Relaxed structures: MgSc2GeO6

Hydrostatic pressure was applied to MgSc2GeO6. The atoms and the lattice relaxed at each pressure.

MgSc2GeO6 (P21/c), relaxed in PBEsol:
{"group": "P2_1/c", "cell": {"a": 5.002, "b": 5.324, "c": 8.97, "beta": 123.53}, "sites": [["Ge", "2b", 0.5, 0, 0], ["Mg", "2c", 0, 0, 0.5], ["O", "4e", 0.1333, 0.1835, 0.9347], ["O", "4e", 0.2441, 0.7031, 0.9216], ["O", "4e", 0.4041, 0.0632, 0.7635], ["Sc", "4e", 0.2203, 0.0686, 0.2469]]}

MgSc2GeO6 (P21/c), at 5 GPa, relaxed in r2SCAN:
{"group": "P2_1/c", "cell": {"a": 4.975, "b": 5.304, "c": 8.86, "beta": 123.77}, "sites": [["Ge", "2b", 0.5, 0, 0], ["Mg", "2c", 0, 0, 0.5], ["O", "4e", 0.1333, 0.1824, 0.9363], ["O", "4e", 0.25, 0.7019, 0.9256], ["O", "4e", 0.3983, 0.0588, 0.7619], ["Sc", "4e", 0.2227, 0.0704, 0.2476]]}

MgSc2GeO6 (P21/c), at 5 GPa, relaxed in PBEsol:
{"group": "P2_1/c", "cell": {"a": 4.964, "b": 5.299, "c": 8.854, "beta": 123.71}, "sites": [["Ge", "2b", 0.5, 0, 0], ["Mg", "2c", 0, 0, 0.5], ["O", "4e", 0.1312, 0.1825, 0.9352], ["O", "4e", 0.2485, 0.7012, 0.9241], ["O", "4e", 0.4007, 0.0607, 0.7616], ["Sc", "4e", 0.2218, 0.071, 0.2476]]}

MgSc2GeO6 (P21/c), at 10 GPa, relaxed in r2SCAN:
{"group": "P2_1/c", "cell": {"a": 4.939, "b": 5.28, "c": 8.769, "beta": 123.86}, "sites": [["Ge", "2b", 0.5, 0, 0], ["Mg", "2c", 0, 0, 0.5], ["O", "4e", 0.1317, 0.1819, 0.9366], ["O", "4e", 0.2528, 0.7006, 0.9272], ["O", "4e", 0.3962, 0.057, 0.7607], ["Sc", "4e", 0.2235, 0.0722, 0.248]]}

MgSc2GeO6 (P21/c), at 10 GPa, relaxed in PBEsol:
{"group": "P2_1/c", "cell": {"a": 4.927, "b": 5.277, "c": 8.756, "beta": 123.81}, "sites": [["Ge", "2b", 0.5, 0, 0], ["Mg", "2c", 0, 0, 0.5], ["O", "4e", 0.1294, 0.1818, 0.9357], ["O", "4e", 0.2517, 0.6997, 0.926], ["O", "4e", 0.3983, 0.0588, 0.7603], ["Sc", "4e", 0.2226, 0.0731, 0.2481]]}

MgSc2GeO6 (P21/c), at 15 GPa, relaxed in r2SCAN:
{"group": "P2_1/c", "cell": {"a": 4.905, "b": 5.258, "c": 8.69, "beta": 123.92}, "sites": [["Ge", "2b", 0.5, 0, 0], ["Mg", "2c", 0, 0, 0.5], ["O", "4e", 0.1302, 0.1816, 0.9369], ["O", "4e", 0.2549, 0.6995, 0.9285], ["O", "4e", 0.3946, 0.0555, 0.7597], ["Sc", "4e", 0.2238, 0.0738, 0.2484]]}

MgSc2GeO6 (P21/c), at 15 GPa, relaxed in PBEsol:
{"group": "P2_1/c", "cell": {"a": 4.891, "b": 5.255, "c": 8.672, "beta": 123.88}, "sites": [["Ge", "2b", 0.5, 0, 0], ["Mg", "2c", 0, 0, 0.5], ["O", "4e", 0.1278, 0.1814, 0.9361], ["O", "4e", 0.2542, 0.6985, 0.9274], ["O", "4e", 0.3966, 0.0572, 0.7592], ["Sc", "4e", 0.223, 0.075, 0.2485]]}
